Computed properties of PtCd7 (Fm-3m)

This crystal was modelled from PtZn7 (Fm-3m) by replacing Zn by Cd.

Method
The geometry is from r2SCAN (VASP, 520 eV cutoff) under symmetry constraints. Single-point runs followed with the hybrid HSE06 (VASP). Values from PBEsol (VASP) and the machine-learned potential SevenNet-l3i5 follow a separate relaxation.

Computing times, on virtual CPUs of a shared Intel Xeon server
Method | k-points | One run
r2SCAN (VASP) | 8×8×8 | not given
r2SCAN (GPAW) | 8×8×8 | 2.4 min on 8 CPUs
PBEsol (VASP) | 8×8×8 | not given
TM (VASP) | 8×8×8 | not given
HSE06 (VASP) | 6×6×6 | not given
SevenNet-l3i5 | n/a | under 1 s on 1 CPU
One run is the wall time to compute the 8-atom cell from scratch, at fixed geometry with those k-points, plus any analysis of its bands, orbitals and charges, which differs between methods. HSE06 (VASP) takes its exact exchange from every second k-point along each axis.

HSE06 tends to make a metal's bands too wide and its moments too large, so a GGA is often nearer to measurement. The density of states is a broadened average over interpolated bands, and can be 20% or more from the value at the Fermi level itself.

Structure
The crystal is cubic (Fm-3m). Its primitive cell in extended XYZ format, in Å:
8
Lattice="-3.036 -4.2935 3.036 3.036 -4.2935 3.036 0 0 6.072" pbc="T T T"
Cd 0 -4.294 6.072
Cd -1.518 -2.147 1.518
Cd -1.518 -2.147 4.554
Cd 1.518 -2.147 4.554
Cd 1.518 -2.147 1.518
Cd 0 -4.294 3.036
Cd 0 0 3.036
Pt 0 0 0

Properties
Property | r2SCAN | HSE06 | PBEsol | SevenNet-l3i5
Formation energy (eV/atom) | −0.063 | n/a | −0.053 | −0.072
Volume per atom (Å³) | 19.79 | n/a | 19.19 | 20.40
Bulk modulus (GPa) | n/a | n/a | n/a | 76
Density of states at E_F (states/eV per atom) | 0.28 | 0.22 | 0.28 | n/a

It has no band gap in r2SCAN, and the states at the Fermi level are mainly Cd p, Cd s and Pt d. It has none in HSE06 either.

Stability
At 0 K, SevenNet-l3i5 finds a vibration that is very soft or unstable.